Hexagonal ScZrCu4Ga2 from first principles

The starting structure is a calculated one from the Open Quantum Materials Database.

Our DFT code relaxed the cell in r2SCAN, with our DFT code's soft PAW datasets, plane waves to 500 eV, Gaussian smearing of 0.1 eV. That geometry also served for the hybrid HSE06 (our DFT code). A copy was also relaxed with PBEsol (our DFT code) and the machine-learned potential PET-MAD-S 1.6.

Computing times, on virtual CPUs of a shared AMD EPYC server
Method | k-points | One run
r2SCAN (our DFT code) | 10×10×4 | 73 s on 1 CPU
r2SCAN (VASP) | 10×10×4 | not given
PBEsol (our DFT code) | 10×10×4 | 36 s on 1 CPU
r2SCAN (our DFT code, second run) | 10×10×4 | 46 s on 1 CPU
HSE06 (our DFT code) | 10×10×4 | 87 s on 8 CPUs
PET-MAD-S 1.6 | n/a | under 1 s on 1 CPU
One run is the wall time to compute the 8-atom cell from scratch, at fixed geometry with those k-points, plus any analysis of its bands, orbitals and charges, which differs between methods.

HSE06 tends to make a metal's bands too wide and its moments too large, so a GGA is often nearer to measurement. The density of states is a broadened average over interpolated bands, and can be 20% or more from the value at the Fermi level itself.

Property | r2SCAN | HSE06 | PBEsol | PET-MAD-S 1.6
Formation energy (eV/atom) | −0.394 | n/a | −0.389 | −0.409
Volume per atom (Å³) | 15.12 | n/a | 14.85 | 15.12
Bulk modulus (GPa) | n/a | n/a | 128 | 114
Density of states at E_F (states/eV per atom) | 0.38 | 0.28 | 0.42 | n/a
Shear modulus (GPa) | n/a | n/a | 63 | 57
Debye temperature from elasticity (K) | n/a | n/a | 393 | 375
Highest phonon at Γ (cm⁻¹) | n/a | n/a | 252 | 241

It has no band gap in r2SCAN. It has none in HSE06 either.

At 0 K, PBEsol finds no imaginary vibration at the zone centre.

data_ScZrCu4Ga2
_symmetry_space_group_name_H-M 'P-6m2'
_symmetry_Int_Tables_number 187
_cell_length_a 4.182
_cell_length_b 4.182
_cell_length_c 7.988
_cell_angle_alpha 90
_cell_angle_beta 90
_cell_angle_gamma 120
loop_
_atom_site_label
_atom_site_fract_x
_atom_site_fract_y
_atom_site_fract_z
Sc1 0 0 0
Cu1 0 0 0.3364
Cu2 0.6667 0.3333 0.1607
Ga1 0.3333 0.6667 0.2635
Zr1 0.6667 0.3333 0.5